Crystal record: Ru2PtCuAl2 (C2)

Ru2PtCuAl2 was built from Ir2PtCuAl2 (C2; itself made from Al2Cu by substitution) by replacing Ir by Ru.

How was it computed?
We optimised the atoms and lattice with plane-wave r2SCAN, keeping the symmetry. For comparison we relaxed it with the hybrid HSE06.

Computing times, on virtual CPUs of a shared AMD EPYC server
Method | k-points | One run
r2SCAN | 9×9×9 | 90 s on 1 CPU
r2SCAN+rVV10 | 9×9×9 | 2.2 min on 2 CPUs
HSE06 | 7×7×7 | 64 s on 4 CPUs
HSE03+SOC | 7×7×7 | 2.8 min on 12 CPUs
One run is the wall time to compute the 6-atom cell from scratch, at fixed geometry with those k-points, plus any analysis of its bands, orbitals and charges, which differs between methods.

The plasma energy is the unscreened one, from the bands' slopes on the Fermi surface, which was sampled on a fine grid of its own, and not on the k-mesh. It is not the plasmon's energy, which is shifted by transitions between bands. Among metals that have been measured, Drude fits to optical data mostly come within 10% of such values for simple and noble metals. They are up to about 40% lower for transition metals and their compounds, and lower still for strongly correlated ones. The mean over directions is a root mean square. Spin-orbit coupling can matter with Pt: in tests on metals with 5d elements, it lowered the plasma energy by 5% typically and 17% at most. The resistivity is only the part that phonons cause in a perfect, ordered crystal, by the Boltzmann equation with harmonic phonons and no thermal expansion. In tests, half of 74 compounds measured 1.1 to 2 times r2SCAN's value, or 1.2 to 2.1 times PBEsol's, in part from their defects. A quarter measured more, carbides often several times as much, and a few about a third less than was computed. Spin-orbit coupling is left out, and can matter with Pt: in tests with Ta, W, Re, Ir and Pt, leaving it out put the resistivity 4 to 36% low. The mean over directions is the inverse of the mean conductivity, and is near a polycrystal's value. HSE06 tends to make a metal's bands too wide and its moments too large, so a GGA is often nearer to measurement.

Where are the atoms?
The crystal is monoclinic, C2 (No. 5), with a = 8.413 Å, b = 4.812 Å, c = 4.910 Å, β = 124.4°. Its sites are Al 4c (0.338, 0.081, 0.010); Cu 2a (0, 0.088, 0); Ru 4c (0.170, 0.415, 0.501); Pt 2b (0, 0.920, 1/2).

What is known of its stability?
At 0 K, r2SCAN finds no imaginary vibration in a supercell of 162 atoms.

What does the calculation predict?
Property | Method and value
Formation energy (eV/atom) | r2SCAN gives −0.397, HSE06 gives −0.468
Volume per atom (Å³) | r2SCAN gives 13.67, HSE06 gives 13.59
Resistivity from phonons at 300 K (mean over directions), in μΩ cm | r2SCAN gives 28.7
Drude plasma energy (mean over directions), in eV | r2SCAN gives 4.12

It has no band gap in r2SCAN, and the states at the Fermi level are mainly Ru d. It has none in HSE06 or HSE03+SOC either.